Relaxed structures: NdCoSi3

In NdCoSi3, one Nd atom in 5 was replaced by Ce or Gd. All runs used one cell of 25 atoms, in which the atoms and the lattice relaxed.

NdCoSi3 (I4mm), spin-polarized, relaxed in PBEsol (our DFT code):
{"group": "I4mm", "cell": {"a": 4.044, "c": 9.537}, "sites": [["Co", "2a", 0, 0, 0.3441], ["Nd", "2a", 0, 0, 0.9999], ["Si", "2a", 0, 0, 0.5765], ["Si", "4b", 0, 0.5, 0.2431]]}

NdCoSi3 (I4mm), spin-polarized, relaxed in GAM (VASP):
{"group": "I4mm", "cell": {"a": 3.943, "c": 9.554}, "sites": [["Co", "2a", 0, 0, 0.3492], ["Nd", "2a", 0, 0, 0.9978], ["Si", "2a", 0, 0, 0.583], ["Si", "4b", 0, 0.5, 0.2384]]}

NdCoSi3 (I4mm), spin-polarized, relaxed in r2SCAN (our DFT code):
{"group": "I4mm", "cell": {"a": 4.084, "c": 9.627}, "sites": [["Co", "2a", 0, 0, 0.3426], ["Nd", "2a", 0, 0, 0.0026], ["Si", "2a", 0, 0, 0.5751], ["Si", "4b", 0, 0.5, 0.2433]]}

Ce substituting for Nd in NdCoSi3 (I4mm), 1 in 5, spin-polarized, relaxed in PBEsol (our DFT code):
{"group": "I4", "cell": {"a": 9.054, "c": 9.515}, "sites": [["Ce", "2a", 0, 0, 0.0024], ["Co", "2a", 0, 0, 0.3418], ["Co", "8c", 0.1, 0.2991, 0.8441], ["Nd", "8c", 0.0996, 0.2997, 0.5002], ["Si", "2a", 0, 0, 0.5751], ["Si", "4b", 0, 0.5, 0.2437], ["Si", "8c", 0.0992, 0.801, 0.7429], ["Si", "8c", 0.1001, 0.3007, 0.0768], ["Si", "8c", 0.1005, 0.7992, 0.2429]]}

Gd substituting for Nd in NdCoSi3 (I4mm), 1 in 5, spin-polarized, relaxed in PBEsol (our DFT code):
{"group": "I4", "cell": {"a": 9.034, "c": 9.523}, "sites": [["Co", "2a", 0, 0, 0.3423], ["Co", "8c", 0.0996, 0.2993, 0.8445], ["Gd", "2a", 0, 0, 0.0008], ["Nd", "8c", 0.1003, 0.3, 0.5001], ["Si", "2a", 0, 0, 0.5747], ["Si", "4b", 0, 0.5, 0.2434], ["Si", "8c", 0.0992, 0.8017, 0.7432], ["Si", "8c", 0.0999, 0.3003, 0.0766], ["Si", "8c", 0.1005, 0.7995, 0.2429]]}
